Crystal record: Pb4Hg4S7Se (Cm)

Pb4Hg4S7Se was derived from Pb4Cd4S7Se (Cm; itself made from CdS by substitution) by replacing Cd by Hg.

Method
Structure relaxed by PBEsol in the program VASP. Also run on that structure: the hybrid HSE06@PBE (GPAW) and revTPSS (VASP). Relaxed separately: the machine-learned potential PET-OMat-S.

Computing times, on virtual CPUs of a shared server
Method | k-points | One run
PBEsol (VASP) | 3×3×4 | not given
revTPSS (VASP) | 3×3×4 | not given
HSE06@PBE (GPAW) | 2×2×2 | 3.2 min on 6 CPUs
PET-OMat-S | n/a | under 1 s on 1 CPU
One run is the wall time to compute the 16-atom cell from scratch, at fixed geometry with those k-points, plus any analysis of its bands, orbitals and charges, which differs between methods.

A machine-learned potential finds that this structure, once disturbed, distorts and gains at least 22 meV per atom. Spin-orbit coupling is left out of the properties listed below, though the crystal holds Hg and Pb. The formation energy's elemental references include the S8 molecule.

Properties
Band gap (eV): PBEsol gives 1.01, HSE06@PBE gives 1.69, revTPSS gives 1.18
Formation energy (eV/atom): PBEsol gives −0.238, PET-OMat-S gives −0.254
Volume per atom (Å³): PBEsol gives 28.85, PET-OMat-S gives 30.99

In PBEsol the valence edge is mainly S p.

Stability
At 0 K, PET-OMat-S finds a vibration that is very soft or unstable.

Structure
data_Pb4Hg4S7Se
_symmetry_space_group_name_H-M 'Cm'
_symmetry_Int_Tables_number 8
_cell_length_a 16.741
_cell_length_b 8.787
_cell_length_c 6.276
_cell_angle_alpha 90
_cell_angle_beta 90.19
_cell_angle_gamma 90
loop_
_atom_site_label
_atom_site_fract_x
_atom_site_fract_y
_atom_site_fract_z
S1 0.8495 0 0.1014
S2 0.4004 0.2542 0.6037
S3 0.3493 0 0.0979
S4 0.0706 0.2517 0.0922
S5 0.6795 0 0.5973
Se1 0.1801 0 0.589
Hg1 0.829 0 0.5067
Hg2 0.4174 0.2503 0.0122
Hg3 0.3422 0 0.507
Pb1 0.072 0.2555 0.5373
Pb2 0.6759 0 0.0388
Pb3 0.1738 0 0.055